Pd3NiZn2 (P4/mmm)

Pd3NiZn2 was derived from Pd3CuZn2 (P4/mmm) by replacing Cu by Ni.

How was it computed?
r2SCAN: meta-GGA DFT (our DFT code), gave the structure
HSE06: hybrid DFT (our DFT code), relaxed for itself
PBEsol: plane-wave DFT (our DFT code), relaxed for itself
PBEsol+SOC: plane-wave DFT (VASP), at the r2SCAN geometry

Computing times, on virtual CPUs of a shared AMD EPYC server
Method | k-points | One run
r2SCAN (our DFT code) | 13×13×5 | 85 s on 1 CPU
PBEsol (our DFT code) | 13×13×5 | 57 s on 1 CPU
PBEsol+SOC (VASP) | 13×13×5 | not given
OFR2 (VASP) | 13×13×5 | not given
revTPSS (VASP) | 13×13×5 | not given
HISS (our DFT code) | 11×11×4 | 61 s on 8 CPUs
HSE06 (our DFT code) | 11×11×4 | 58 s on 8 CPUs
PBEsol+DMFT (w2dynamics) | 16×16×6 | not given
One run is the wall time to compute the 6-atom cell from scratch, at fixed geometry with those k-points, plus any analysis of its bands, orbitals and charges, which differs between methods. DMFT's k-points and times are for primitive cells, which can have fewer atoms, and one run covers its bands and all the iterations of its loop.

r2SCAN tends to overstate a metal's moments. HSE06 tends to make a metal's bands too wide and its moments too large, so a GGA is often nearer to measurement. The density of states is a broadened average over interpolated bands, and can be 20% or more from the value at the Fermi level itself. The spins were started parallel, and another order may lie lower.

What does the calculation predict?
Formation energy (eV/atom): r2SCAN gives −0.387, HSE06 gives −0.581, PBEsol gives −0.362
Spin moment per atom (μB): r2SCAN gives 0.15, HSE06 gives 0.16, PBEsol gives 0.10, PBEsol+SOC gives 0.10
Volume per atom (Å³): r2SCAN gives 13.58, HSE06 gives 13.94, PBEsol gives 13.31
Density of states at E_F (states/eV per atom): r2SCAN gives 0.43, HSE06 gives 0.22, PBEsol gives 0.71, PBEsol+SOC gives 0.75
Highest phonon at Γ (cm⁻¹): r2SCAN gives 219, HSE06 gives 214, PBEsol gives 225

It has no band gap in r2SCAN, and the states at the Fermi level are mainly Ni d and Pd d. It has none in HISS or HSE06 either. Dynamical mean-field theory (PBEsol+DMFT in w2dynamics; U = 8.5 eV and J = 0.93 eV on Ni d) describes the paramagnet at 600 K. Such results depend on U and J. The paramagnet is a Fermi liquid. It has a mass enhancement of 4.5 and unscreened d moments of up to 0.8 μB.

What is known of its stability?
At 0 K, r2SCAN finds no imaginary vibration at the zone centre, though PBEsol finds it unstable against strain.

Where are the atoms?
{"space_group": "P4/mmm (No. 123)", "abc_angstrom": [3.044, 3.044, 8.793], "angles": [90, 90, 90], "sites": [["Ni", "1d", 0.5, 0.5, 0.5], ["Zn", "2h", 0.5, 0.5, 0.1737], ["Pd", "1a", 0, 0, 0], ["Pd", "2g", 0, 0, 0.3376]]}